Computed properties of Cu3GaN (Pm-3m)

This crystal was modelled from Zn3GaN (Pm-3m; itself made from Mn3IrN by substitution) by replacing Zn by Cu.

We optimised the atoms and lattice with plane-wave PBEsol, keeping the symmetry. For comparison we relaxed it with the machine-learned potential PET-OMAD-S.

Computing times, on virtual CPUs of a shared Intel Xeon (Granite Rapids) server
Method | k-points | One run
PBEsol | 10×10×10 | 27 s on 1 CPU
r2SCAN+SOC | 10×10×10 | 2.3 min on 2 CPUs
PET-OMAD-S | n/a | under 1 s on 1 CPU
One run is the wall time to compute the 5-atom cell from scratch, at fixed geometry with those k-points, plus any analysis of its bands, orbitals and charges, which differs between methods.

A machine-learned potential finds that this structure, once disturbed, distorts and gains at least 43 meV per atom. The density of states is a broadened average over interpolated bands, and can be 20% or more from the value at the Fermi level itself.

{"space_group": "Pm-3m (No. 221)", "abc_angstrom": [3.916, 3.916, 3.916], "angles": [90, 90, 90], "sites": [["N", "1b", 0.5, 0.5, 0.5], ["Cu", "3c", 0, 0.5, 0.5], ["Ga", "1a", 0, 0, 0]]}

Property | PBEsol | PET-OMAD-S
Formation energy (eV/atom) | 0.270 | 0.245
Volume per atom (Å³) | 12.01 | 12.03
Bulk modulus (GPa) | 142 | 129
Density of states at E_F (states/eV per atom) | 0.37 | n/a
Shear modulus (GPa) | 33 | 27
Debye temperature from elasticity (K) | 307 | 277
Highest phonon at Γ (cm⁻¹) | 520 | 507

It has no band gap in PBEsol.

At 0 K, PBEsol finds it unstable, with imaginary vibration at the zone centre (down to 45i cm⁻¹). In PBEsol it is unstable against its elements.